Computed properties of Ba2RhVO6 (Fm-3m)

This crystal was built from Ba2RhNbO6 (Fm-3m) by replacing Nb by V.

Structure relaxed by r2SCAN in our DFT code. Relaxed separately: the hybrid HSE06 (our DFT code) and PBEsol (our DFT code).

Computing times, on virtual CPUs of a shared AMD EPYC server
Method | k-points | One run
r2SCAN (our DFT code) | 6×6×6 | 18 s on 1 CPU
PBEsol (our DFT code) | 6×6×6 | 11 s on 1 CPU
rSCAN (GPAW) | 6×6×6 | not given
TASK (GPAW) | 6×6×6 | not given
HSE06 (our DFT code) | 3×3×3 | 25 s on 1 CPU
Hartree-Fock (VASP) | 3×3×3 | not given
One run is the wall time to compute the 10-atom cell from scratch, at fixed geometry with those k-points, plus any analysis of its bands, orbitals and charges, which differs between methods. Semilocal runs correct the energies, forces and stresses of HSE06 (our DFT code) and Hartree-Fock (VASP) for a coarse k-mesh, and a single run's time leaves them out.

For the thermal conductivity, force constants were fitted to randomly displaced supercells, with k-meshes of their own, for the phonons' Boltzmann equation with three-phonon, four-phonon and isotope scattering. The crystal is perfect, ordered and at its 0 K volume, and conduction and scattering by electrons are left out. With r2SCAN or PBEsol, half of about 90 measured crystals came within a fifth and nine in ten within a factor of 2, not counting the softest and most anharmonic, for which no value is given. Heat that tunnels between modes is added, by Wigner's formula. A learned potential lacks long-range dipole forces, and is typically 10 to 25% from DFT. The HSE06 k-mesh is coarse, which can put its gap about 0.05 eV off.

Cubic, Fm-3m (No. 225), with a = 7.921 Å
O 24e (0, 0, 0.260)
V 4b (0, 0, 1/2)
Rh 4a (0, 0, 0)
Ba 8c (1/4, 1/4, 1/4)

Property | r2SCAN | HSE06 | PBEsol
Band gap (eV) | 0.59 | 1.86 | 0.29
Formation energy (eV/atom) | −2.465 | −2.291 | −2.321
Volume per atom (Å³) | 12.43 | 12.24 | 12.13
Mean lattice thermal conductivity at 300 K (W/(m K)) | 6.56 | n/a | 6.42
Bulk modulus (GPa) | n/a | 183 | 184

In r2SCAN the gap is nearly direct; the valence edge is mainly O p and Rh d; the conduction edge is mainly Rh d and V d. Hartree-Fock typically makes a semiconductor's gap 5.9 eV too wide. Hartree-Fock in the program VASP disagrees on the band gap, giving 10.79 eV.

At 0 K, r2SCAN finds no imaginary vibration at the zone centre.